Hexagonal W4MoC5 from first principles

The starting structure is that of WC (P-6m2), with 1/5 of the W replaced by Mo in one ordered arrangement.

Method
We optimised the atoms and lattice with plane-wave r2SCAN in our DFT code, keeping the symmetry. For comparison we relaxed it with PBEsol (our DFT code).

Computing times, on virtual CPUs of a shared AMD EPYC server
Method | k-points | One run
r2SCAN (our DFT code) | 13×13×2 | 73 s on 1 CPU
PBEsol (our DFT code) | 13×13×2 | 36 s on 1 CPU
r2SCAN+SOC (VASP) | 13×13×2 | not given
r2SCAN-L (VASP) | 13×13×2 | not given
r2SCAN+SOC (our DFT code) | 13×13×2 | 2.9 min on 1 CPU
HSEsol (our DFT code) | 12×12×2 | 1.7 min on 4 CPUs
HSE06 (our DFT code) | 12×12×2 | 77 s on 4 CPUs
PBEsol+DMFT (w2dynamics) | 18×18×4 | not given
One run is the wall time to compute the 10-atom cell from scratch, at fixed geometry with those k-points, plus any analysis of its bands, orbitals and charges, which differs between methods. DMFT's k-points and times are for primitive cells, which can have fewer atoms, and one run covers its bands and all the iterations of its loop.

The formation energy's elemental references include diamond-cubic C. The resistivity is only the part that phonons cause in a perfect, ordered crystal, by the Boltzmann equation with harmonic phonons and no thermal expansion. In tests, half of 74 compounds measured 1.1 to 2 times r2SCAN's value, or 1.2 to 2.1 times PBEsol's, in part from their defects. A quarter measured more, carbides often several times as much, and a few about a third less than was computed. Spin-orbit coupling is left out, and can matter with W: in tests with Ta, W, Re, Ir and Pt, leaving it out put the resistivity 4 to 36% low. The mean over directions is the inverse of the mean conductivity, and is near a polycrystal's value.

Structure
data_W4MoC5
_symmetry_space_group_name_H-M 'P-6m2'
_symmetry_Int_Tables_number 187
_cell_length_a 2.912
_cell_length_b 2.912
_cell_length_c 14.16
_cell_angle_alpha 90
_cell_angle_beta 90
_cell_angle_gamma 120
loop_
_atom_site_label
_atom_site_fract_x
_atom_site_fract_y
_atom_site_fract_z
C1 0.6667 0.3333 0.2002
C2 0.6667 0.3333 0
C3 0.6667 0.3333 0.4001
Mo1 0 0 0.5
W1 0 0 0.3004
W2 0 0 0.1001

Properties
Property | r2SCAN | PBEsol
Formation energy (eV/atom) | −0.230 | −0.244
Volume per atom (Å³) | 10.40 | 10.26
Resistivity from phonons at 300 K (mean over directions), in μΩ cm | 12.3 | 10.8
Bulk modulus (GPa) | n/a | 402

It has no band gap in r2SCAN. It has none in HSEsol or HSE06 either. Dynamical mean-field theory (PBEsol+DMFT in w2dynamics; U = 3.2 eV and J = 0.53 eV on Mo d) describes the paramagnet at 600 K. Such results depend on U and J. The paramagnet is a Fermi liquid. It has a mass enhancement of 1.0 and no large unscreened d moment.

Stability
At 0 K, r2SCAN finds no imaginary vibration in a supercell of 500 atoms.